Relaxed structures: YbHg2

In YbHg2, one Yb atom in 12 was replaced by Sc, La or Ta. All runs used one cell of 36 atoms, in which the atoms and the lattice relaxed.

YbHg2 (P6/mmm), relaxed in r2SCAN (our DFT code) (doubtful):
{"group": "P6/mmm", "cell": {"a": 4.903, "c": 3.501}, "sites": [["Hg", "2d", "1/3", "2/3", 0.5], ["Yb", "1a", 0, 0, 0]]}

YbHg2 (P6/mmm), relaxed in PBEsol (our DFT code):
{"group": "P6/mmm", "cell": {"a": 4.867, "c": 3.424}, "sites": [["Hg", "2d", "1/3", "2/3", 0.5], ["Yb", "1a", 0, 0, 0]]}

YbHg2 (P6/mmm), relaxed in vdW-DF2 (VASP):
{"group": "P6/mmm", "cell": {"a": 5.241, "c": 3.698}, "sites": [["Hg", "2d", "1/3", "2/3", 0.5], ["Yb", "1a", 0, 0, 0]]}

Sc substituting for Yb in YbHg2 (P6/mmm), 1 in 12, relaxed in r2SCAN (our DFT code):
{"group": "P6/mmm", "cell": {"a": 9.786, "c": 10.427}, "sites": [["Hg", "2d", "1/3", "2/3", 0.5], ["Hg", "4h", "1/3", "2/3", 0.1662], ["Hg", "6m", 0.1666, 0.3331, 0.5], ["Hg", "12o", 0.1658, 0.3316, 0.1603], ["Sc", "1a", 0, 0, 0], ["Yb", "2e", 0, 0, 0.33], ["Yb", "3f", 0, 0.5, 0], ["Yb", "6i", 0, 0.5, 0.3323]]}

Sc substituting for Yb in YbHg2 (P6/mmm), 1 in 12, relaxed in PBEsol (our DFT code):
{"group": "P6/mmm", "cell": {"a": 9.717, "c": 10.2}, "sites": [["Hg", "2d", "1/3", "2/3", 0.5], ["Hg", "4h", "1/3", "2/3", 0.1659], ["Hg", "6m", 0.1666, 0.3331, 0.5], ["Hg", "12o", 0.1659, 0.3317, 0.1609], ["Sc", "1a", 0, 0, 0], ["Yb", "2e", 0, 0, 0.3302], ["Yb", "3f", 0, 0.5, 0], ["Yb", "6i", 0, 0.5, 0.3324]]}

Sc substituting for Yb in YbHg2 (P6/mmm), 1 in 12, relaxed in vdW-DF2 (VASP):
{"group": "P6/mmm", "cell": {"a": 10.435, "c": 10.953}, "sites": [["Hg", "2d", "1/3", "2/3", 0.5], ["Hg", "4h", "1/3", "2/3", 0.1673], ["Hg", "6m", 0.1664, 0.3329, 0.5], ["Hg", "12o", 0.166, 0.3321, 0.1609], ["Sc", "1a", 0, 0, 0], ["Yb", "2e", 0, 0, 0.3263], ["Yb", "3f", 0, 0.5, 0], ["Yb", "6i", 0, 0.5, 0.3322]]}

La substituting for Yb in YbHg2 (P6/mmm), 1 in 12, relaxed in r2SCAN (our DFT code):
{"group": "P6/mmm", "cell": {"a": 9.827, "c": 10.554}, "sites": [["Hg", "2d", "1/3", "2/3", 0.5], ["Hg", "4h", "1/3", "2/3", 0.169], ["Hg", "6m", 0.1668, 0.3336, 0.5], ["Hg", "12o", 0.1677, 0.3354, 0.1693], ["La", "1a", 0, 0, 0], ["Yb", "2e", 0, 0, 0.3361], ["Yb", "3f", 0, 0.5, 0], ["Yb", "6i", 0, 0.5, 0.334]]}

La substituting for Yb in YbHg2 (P6/mmm), 1 in 12, relaxed in PBEsol (our DFT code):
{"group": "P6/mmm", "cell": {"a": 9.758, "c": 10.303}, "sites": [["Hg", "2d", "1/3", "2/3", 0.5], ["Hg", "4h", "1/3", "2/3", 0.1676], ["Hg", "6m", 0.1668, 0.3336, 0.5], ["Hg", "12o", 0.1677, 0.3354, 0.1693], ["La", "1a", 0, 0, 0], ["Yb", "2e", 0, 0, 0.3356], ["Yb", "3f", 0, 0.5, 0], ["Yb", "6i", 0, 0.5, 0.334]]}

La substituting for Yb in YbHg2 (P6/mmm), 1 in 12, relaxed in vdW-DF2 (VASP):
{"group": "P6/mmm", "cell": {"a": 10.495, "c": 11.082}, "sites": [["Hg", "2d", "1/3", "2/3", 0.5], ["Hg", "4h", "1/3", "2/3", 0.168], ["Hg", "6m", 0.1668, 0.3337, 0.5], ["Hg", "12o", 0.1679, 0.3359, 0.1662], ["La", "1a", 0, 0, 0], ["Yb", "2e", 0, 0, 0.3359], ["Yb", "3f", 0, 0.5, 0], ["Yb", "6i", 0, 0.5, 0.333]]}

Ta substituting for Yb in YbHg2 (P6/mmm), 1 in 12, relaxed in r2SCAN (our DFT code):
{"group": "P6/mmm", "cell": {"a": 9.778, "c": 10.334}, "sites": [["Hg", "2d", "1/3", "2/3", 0.5], ["Hg", "4h", "1/3", "2/3", 0.1638], ["Hg", "6m", 0.1662, 0.3323, 0.5], ["Hg", "12o", 0.1653, 0.3307, 0.1558], ["Ta", "1a", 0, 0, 0], ["Yb", "2e", 0, 0, 0.3204], ["Yb", "3f", 0, 0.5, 0], ["Yb", "6i", 0, 0.5, 0.332]]}

Ta substituting for Yb in YbHg2 (P6/mmm), 1 in 12, relaxed in PBEsol (our DFT code):
{"group": "P6/mmm", "cell": {"a": 9.711, "c": 10.109}, "sites": [["Hg", "2d", "1/3", "2/3", 0.5], ["Hg", "4h", "1/3", "2/3", 0.1643], ["Hg", "6m", 0.1662, 0.3325, 0.5], ["Hg", "12o", 0.1654, 0.3308, 0.1568], ["Ta", "1a", 0, 0, 0], ["Yb", "2e", 0, 0, 0.3214], ["Yb", "3f", 0, 0.5, 0], ["Yb", "6i", 0, 0.5, 0.3322]]}

Ta substituting for Yb in YbHg2 (P6/mmm), 1 in 12, relaxed in vdW-DF2 (VASP):
{"group": "P6/mmm", "cell": {"a": 10.416, "c": 10.836}, "sites": [["Hg", "2d", "1/3", "2/3", 0.5], ["Hg", "4h", "1/3", "2/3", 0.1642], ["Hg", "6m", 0.1661, 0.3323, 0.5], ["Hg", "12o", 0.166, 0.3319, 0.1585], ["Ta", "1a", 0, 0, 0], ["Yb", "2e", 0, 0, 0.3119], ["Yb", "3f", 0, 0.5, 0], ["Yb", "6i", 0, 0.5, 0.3313]]}
